NbMo2Pt2Ge6 (Cm)

NbMo2Pt2Ge6 was modelled from NbMo2Pt2Al6 (Cm; itself made from Mo3Al8 by substitution) by replacing Al by Ge.

Structure relaxed by r2SCAN in our DFT code. Relaxed separately: PBEsol (our DFT code) and the machine-learned potential PET-OMat-S.

Computing times, on virtual CPUs of a shared AMD EPYC server
Method | k-points | One run
r2SCAN (our DFT code) | 9×9×3 | 3.5 min on 1 CPU
r2SCAN (GPAW) | 9×9×3 | not given
PBEsol (our DFT code) | 9×9×3 | 2.3 min on 1 CPU
TASK (VASP) | 9×9×3 | not given
r2SCAN+SOC (our DFT code) | 9×9×3 | 3.1 min on 4 CPUs
PET-OMat-S | n/a | under 1 s on 1 CPU
One run is the wall time to compute the 11-atom cell from scratch, at fixed geometry with those k-points, plus any analysis of its bands, orbitals and charges, which differs between methods.

The cell's proportions changed by 26% as it relaxed. The density of states is a broadened average over interpolated bands, and can be 20% or more from the value at the Fermi level itself.

data_NbMo2Pt2Ge6
_symmetry_space_group_name_H-M 'Cm'
_symmetry_Int_Tables_number 8
_cell_length_a 9.169
_cell_length_b 3.427
_cell_length_c 11.512
_cell_angle_alpha 90
_cell_angle_beta 104.71
_cell_angle_gamma 90
loop_
_atom_site_label
_atom_site_fract_x
_atom_site_fract_y
_atom_site_fract_z
Ge1 0.2098 0 0.9152
Ge2 0.6974 0 0.0883
Ge3 0.4423 0 0.1998
Ge4 0.8035 0 0.7694
Ge5 0.4125 0 0.5525
Ge6 0.6849 0 0.4384
Nb1 0.9588 0 0.0043
Mo1 0.1517 0 0.6136
Mo2 0.9541 0 0.3939
Pt1 0.5074 0 0.7742
Pt2 0.1777 0 0.2505

Property | Method and value
Formation energy (eV/atom) | r2SCAN gives −0.075, PBEsol gives −0.177, PET-OMat-S gives −0.113
Volume per atom (Å³) | r2SCAN gives 15.90, PBEsol gives 15.59, PET-OMat-S gives 16.18
Bulk modulus (GPa) | PET-OMat-S gives 138
Density of states within 0.4 eV of E_F (states/eV per atom) | r2SCAN gives 0.51, PBEsol gives 0.55

It has no band gap in r2SCAN. The hybrid HSE06 in our DFT code has no result, as it relaxes the crystal to another structure.

At 0 K, PET-OMat-S finds it unstable, with imaginary vibration in a supercell of 44 atoms (down to 36i cm⁻¹).